Relaxed structures: HfTaNbC3

The Nb and Hf atoms of HfTaNbC3 were arranged in different patterns on the sites that they share. All patterns used one cell of 12 atoms with 4 of these sites, and the atoms and the lattice relaxed.

HfTaNbC3 (P-3m1), P-3m1 order with 0% unlike pairs, relaxed in PBE (GPAW):
{"group": "P-3m1", "cell": {"a": 3.207, "c": 15.697}, "sites": [["C", "1a", 0, 0, 0], ["C", "1b", 0, 0, 0.5], ["C", "2d", "1/3", "2/3", 0.1635], ["C", "2d", "1/3", "2/3", 0.6746], ["Hf", "2d", "1/3", "2/3", 0.4137], ["Nb", "2d", "1/3", "2/3", 0.9176], ["Ta", "2c", 0, 0, 0.244]]}
